Relaxed structures: Hf2ZrS4Se2

In Hf2ZrS4Se2, a fraction x of the Se atoms was replaced by Te. Every composition used one cell of 9 atoms with 2 of these sites, and the atoms and the lattice relaxed.

Hf2ZrS4Se2 (C2/m), relaxed in PBE+D3(BJ) (our DFT code):
{"group": "C2/m", "cell": {"a": 6.32, "b": 10.955, "c": 5.904, "beta": 90.93}, "sites": [["Hf", "4g", 0, 0.17, 0], ["S", "8j", 0.1724, 0.3331, 0.2447], ["Se", "4i", 0.167, 0, 0.2741], ["Zr", "2b", 0, 0.5, 0]]}

Hf2ZrS4Se2 (C2/m), relaxed in LDA (VASP):
{"group": "C2/m", "cell": {"a": 6.244, "b": 10.821, "c": 5.825, "beta": 90.96}, "sites": [["Hf", "4g", 0, 0.1701, 0], ["S", "8j", 0.1731, 0.3328, 0.2461], ["Se", "4i", 0.1661, 0, 0.2754], ["Zr", "2b", 0, 0.5, 0]]}

Hf2ZrS4Se2 (C2/m), relaxed in r2SCAN+D3(BJ) (our DFT code):
{"group": "C2/m", "cell": {"a": 6.374, "b": 11.05, "c": 6.024, "beta": 90.94}, "sites": [["Hf", "4g", 0, 0.1701, 0], ["S", "8j", 0.1726, 0.3329, 0.2359], ["Se", "4i", 0.1663, 0, 0.2645], ["Zr", "2b", 0, 0.5, 0]]}

Hf2ZrS4Se2 (C2/m), relaxed in vdW-DF-C09 (SIESTA):
{"group": "C2/m", "cell": {"a": 6.312, "b": 10.948, "c": 5.885, "beta": 90.95}, "sites": [["Hf", "4g", 0, 0.1707, 0], ["S", "8j", 0.1725, 0.3328, 0.246], ["Se", "4i", 0.1669, 0, 0.2742], ["Zr", "2b", 0, 0.5, 0]]}

Hf2ZrS4TeSe (Cm), relaxed in LDA (VASP):
{"group": "Cm", "cell": {"a": 6.295, "b": 10.913, "c": 6.07, "beta": 92.23}, "sites": [["Hf", "4b", 0.003, 0.1725, 0.0068], ["S", "4b", 0.1798, 0.3346, 0.2378], ["S", "4b", 0.322, 0.1672, 0.7702], ["Se", "2a", 0.1681, 0, 0.2675], ["Te", "2a", 0.3262, 0.5, 0.6971], ["Zr", "2a", 0.4963, 0, 0.0058]]}

Hf2ZrS4TeSe (Cm), relaxed in r2SCAN+D3(BJ) (our DFT code):
{"group": "Cm", "cell": {"a": 6.431, "b": 11.155, "c": 6.283, "beta": 92.37}, "sites": [["Hf", "4b", 0.0027, 0.1724, 0.006], ["S", "4b", 0.18, 0.3343, 0.2278], ["S", "4b", 0.3222, 0.1669, 0.7806], ["Se", "2a", 0.1687, 0, 0.2565], ["Te", "2a", 0.3252, 0.5, 0.7082], ["Zr", "2a", 0.4964, 0, 0.0066]]}

Hf2ZrS4TeSe (Cm), relaxed in vdW-DF-C09 (SIESTA):
{"group": "Cm", "cell": {"a": 6.362, "b": 11.04, "c": 6.124, "beta": 92.36}, "sites": [["Hf", "4b", 0.0026, 0.1728, 0.0065], ["S", "4b", 0.1796, 0.3342, 0.238], ["S", "4b", 0.3219, 0.1671, 0.7695], ["Se", "2a", 0.1703, 0, 0.2672], ["Te", "2a", 0.325, 0.5, 0.6991], ["Zr", "2a", 0.4964, 0, 0.0057]]}

Hf2ZrS4Te2 (C2/m), relaxed in vdW-DF-C09 (SIESTA):
{"group": "C2/m", "cell": {"a": 6.409, "b": 11.127, "c": 6.329, "beta": 95.53}, "sites": [["Hf", "4g", 0, 0.175, 0], ["S", "8j", 0.1918, 0.3343, 0.2247], ["Te", "4i", 0.1885, 0, 0.2977], ["Zr", "2b", 0, 0.5, 0]]}
